Orthorhombic AgInSTe from first principles

The starting structure is that of AgInS2 (I-42d), with half of the S replaced by Te in one ordered arrangement.

The geometry is from PBEsol (VASP, 450 eV cutoff) under symmetry constraints. Single-point runs followed with the hybrid HSE06@PBE (GPAW). Values from the machine-learned potential PET-MAD-S 1.6 follow a separate relaxation.

Computing times, on virtual CPUs of a shared server
Method | k-points | One run
PBEsol (VASP) | 6×6×6 | not given
r2SCAN (VASP) | 6×6×6 | not given
HSE06@PBE (GPAW) | 4×4×4 | 9.9 min on 6 CPUs
PET-MAD-S 1.6 | n/a | under 1 s on 1 CPU
One run is the wall time to compute the 8-atom cell from scratch, at fixed geometry with those k-points, plus any analysis of its bands, orbitals and charges, which differs between methods.

Spin-orbit coupling is left out of the properties listed below, though the crystal holds Te. The formation energy's elemental references include the S8 molecule.

The crystal is orthorhombic (I212121). Its primitive cell in fractional coordinates:
a, b, c = 7.409, 7.409, 7.409 Å; α, β, γ = 130.6°, 132.09°, 71.27°
S 0.25 0.0162 0.7662
S 0.75 0.4838 0.7338
Ag 0.597 0.847 0.75
Ag 0.903 0.653 0.25
In 0.3822 0.1322 0.25
In 0.1178 0.3678 0.75
Te 0.5249 0.75 0.2749
Te 0.9751 0.25 0.2251

In has 2 S at 2.52 and 2 Te at 2.77 Å; Ag has 2 S at 2.52 and 2 Te at 2.76 Å.

Method | Band gap (eV) | Formation energy (eV/atom) | Volume per atom (Å³) | Highest TO phonon at Γ (cm⁻¹)
PBEsol | 0.14 | −0.296 | 28.04 | n/a
HSE06@PBE | 0.99 | n/a | n/a | n/a
PET-MAD-S 1.6 | n/a | −0.461 | 28.81 | 287

The PBEsol gap is so narrow that the bands may be crossed or inverted.

At 0 K, local-orbital PBE+D3 in the program SIESTA finds no imaginary vibration at the zone centre, though PET-MAD-S 1.6 finds a vibration that is very soft or unstable.